Crystal record: TaW3N4 (Cmm2)

TaW3N4 was built from TaNb3N4 (Cmm2; itself made from NbN by substitution) by replacing Nb by W.

The geometry is from r2SCAN (our DFT code, 500 eV cutoff) under symmetry constraints. Values from PBEsol (our DFT code) follow a separate relaxation.

Computing times, on virtual CPUs of a shared Intel Xeon server
Method | k-points | One run
r2SCAN (our DFT code) | 8×8×7 | 2.6 min on 1 CPU
r2SCAN (VASP) | 8×8×7 | not given
PBEsol (our DFT code) | 8×8×7 | 2.1 min on 1 CPU
r2SCAN+D3(BJ) (our DFT code) | 8×8×7 | 2.4 min on 1 CPU
HSE06 (our DFT code) | 8×8×7 | 5 min on 4 CPUs
One run is the wall time to compute the 8-atom cell from scratch, at fixed geometry with those k-points, plus any analysis of its bands, orbitals and charges, which differs between methods.

The resistivity is only the part that phonons cause in a perfect, ordered crystal, by the Boltzmann equation with harmonic phonons and no thermal expansion. In tests, half of 74 compounds measured 1.1 to 2 times r2SCAN's value, or 1.2 to 2.1 times PBEsol's, in part from their defects. A quarter measured more, carbides often several times as much, and a few about a third less than was computed. Spin-orbit coupling is left out, and can matter with Ta or W: in tests with Ta, W, Re, Ir and Pt, leaving it out put the resistivity 4 to 36% low. With a mean free path under about 3 nm a real metal's resistivity begins to saturate. That is left out, and may be why PBEsol puts titanium's and vanadium's about 25% high. The mean over directions is the inverse of the mean conductivity, and is near a polycrystal's value.

{"space_group": "Cmm2 (No. 35)", "abc_angstrom": [5.752, 5.766, 4.981], "angles": [90, 90, 90], "sites": [["N", "4c", 0.25, 0.25, 0.3347], ["N", "4e", 0, 0.2446, 0.832], ["W", "2b", 0, 0.5, 0.1608], ["W", "4d", 0.2561, 0, 0.6695], ["Ta", "2a", 0, 0, 0.1668]]}

Method | Formation energy (eV/atom) | Volume per atom (Å³) | Resistivity from phonons at 300 K (mean over directions), in μΩ cm | Bulk modulus (GPa)
r2SCAN | −0.460 | 10.32 | n/a | n/a
PBEsol | −0.550 | 10.19 | 30.3 | 394

It has no band gap in r2SCAN, and the states at the Fermi level are mainly W d. It has none in HSE06 either.

At 0 K, PBEsol finds no imaginary vibration in a supercell of 144 atoms.